Orthorhombic MnCo4In3 from first principles

This crystal was built from MnCo4Al3 (Pmmm) by replacing Al by In.

How was it computed?
r2SCAN: meta-GGA DFT, gave the structure
HSE06: hybrid DFT, relaxed for itself
PBEsol: plane-wave DFT, relaxed for itself

Computing times, on virtual CPUs of a shared AMD EPYC server
Method | k-points | One run
r2SCAN | 13×9×5 | 3.3 min on 1 CPU
PBEsol | 13×9×5 | 2.1 min on 1 CPU
r2SCAN+rVV10 | 13×9×5 | 56 s on 2 CPUs
HISS | 11×7×4 | 89 s on 12 CPUs
HSE06 | 11×7×4 | 81 s on 12 CPUs
PBEsol+DMFT (w2dynamics) | 12×8×4 | not given
One run is the wall time to compute the 8-atom cell from scratch, at fixed geometry with those k-points, plus any analysis of its bands, orbitals and charges, which differs between methods. DMFT's k-points and times are for primitive cells, which can have fewer atoms, and one run covers its bands and all the iterations of its loop.

r2SCAN tends to overstate a metal's moments. The formation energy's elemental references include antiferromagnetic fcc Mn. HSE06 tends to make a metal's bands too wide and its moments too large, so a GGA is often nearer to measurement. Bulk MnCo4In3 was computed with parallel spins. At its relaxed geometry under PBEsol, the lower of two antiparallel starts ends within 15 meV per magnetic atom, so the true order is left open. That test may not hold for r2SCAN, which finds much larger moments.

Where are the atoms?
The crystal is orthorhombic (Pmmm). Its primitive cell in extended XYZ format, in Å:
8
Lattice="3.0965 0 0 0 4.2971 0 0 0 8.5815" pbc="T T T"
In 0 0 4.291
In 0 2.149 2.068
In 0 2.149 6.513
Mn 0 0 0
Co 1.548 2.149 0
Co 1.548 2.149 4.291
Co 1.548 0 2.041
Co 1.548 0 6.541

What does the calculation predict?
Method | Formation energy (eV/atom) | Spin moment per atom (μB) | Volume per atom (Å³) | Bulk modulus (GPa)
r2SCAN | 0.117 | 0.89 | 14.27 | 125
HSE06 | n/a | 1.42 | n/a | n/a
PBEsol | 0.116 | 0.66 | 13.73 | 160

It has no band gap in r2SCAN, and the states at the Fermi level are mainly Co d. It has none in HISS or HSE06 either. Dynamical mean-field theory (PBEsol+DMFT in w2dynamics; U = 7.3 eV and J = 0.88 eV on Co d; U = 6 eV and J = 0.76 eV on Mn d) describes the paramagnet at 600 K. Such results depend on U and J. The paramagnet is a metal whose carriers scatter off the localised d electrons of Mn, so no mass enhancement is given. It has unscreened d moments of up to 3.6 μB.

What is known of its stability?
At 0 K, the machine-learned potential MACE-MPA-0 finds no imaginary vibration in a supercell of 64 atoms. In r2SCAN it is unstable against its elements.